Computed properties of Ta5Nb4Pd (P4/mmm)

The starting structure is a calculated one from the Alexandria database (agm003647898).

Method
We optimised the atoms and lattice with plane-wave r2SCAN in our DFT code, keeping the symmetry. We then ran the hybrid HSE06 (our DFT code) on the result. For comparison we relaxed it with PBEsol (our DFT code) and the machine-learned potential SevenNet-0.

Computing times, on virtual CPUs of a shared AMD EPYC server
Method | k-points | One run
r2SCAN (our DFT code) | 9×9×2 | 63 s on 1 CPU
r2SCAN (VASP) | 9×9×2 | not given
PBEsol (our DFT code) | 9×9×2 | 30 s on 1 CPU
r2SCAN+SOC (our DFT code) | 9×9×2 | 58 s on 2 CPUs
HSE06 (our DFT code) | 9×9×2 | 39 s on 6 CPUs
SevenNet-0 | n/a | under 1 s on 1 CPU
One run is the wall time to compute the 10-atom cell from scratch, at fixed geometry with those k-points, plus any analysis of its bands, orbitals and charges, which differs between methods.

HSE06 tends to make a metal's bands too wide and its moments too large, so a GGA is often nearer to measurement. The density of states is a broadened average over interpolated bands, and can be 20% or more from the value at the Fermi level itself.

Structure
The crystal is tetragonal (P4/mmm). Its primitive cell in extended XYZ format, in Å:
10
Lattice="3.2981 0 0 0 3.2981 0 0 0 16.2598" pbc="T T T"
Nb 1.649 1.649 1.637
Nb 1.649 1.649 14.623
Nb 1.649 1.649 4.959
Nb 1.649 1.649 11.301
Pd 1.649 1.649 8.13
Ta 0 0 0
Ta 0 0 3.341
Ta 0 0 12.918
Ta 0 0 6.523
Ta 0 0 9.737

Properties
Property | Method and value
Formation energy (eV/atom) | r2SCAN gives −0.053, PBEsol gives −0.061, SevenNet-0 gives −0.102
Volume per atom (Å³) | r2SCAN gives 17.69, PBEsol gives 17.30, SevenNet-0 gives 17.96
Bulk modulus (GPa) | PBEsol gives 200, SevenNet-0 gives 194
Density of states at E_F (states/eV per atom) | r2SCAN gives 1.05, HSE06 gives 0.90, PBEsol gives 1.05
Shear modulus (GPa) | PBEsol gives 54, SevenNet-0 gives 18
Debye temperature from elasticity (K) | PBEsol gives 262, SevenNet-0 gives 152
Highest phonon at Γ (cm⁻¹) | PBEsol gives 217, SevenNet-0 gives 158

It has no band gap in r2SCAN, and the states at the Fermi level are mainly Ta d and Nb d. It has none in HSE06 either.

Stability
At 0 K, PBEsol finds no imaginary vibration at the zone centre.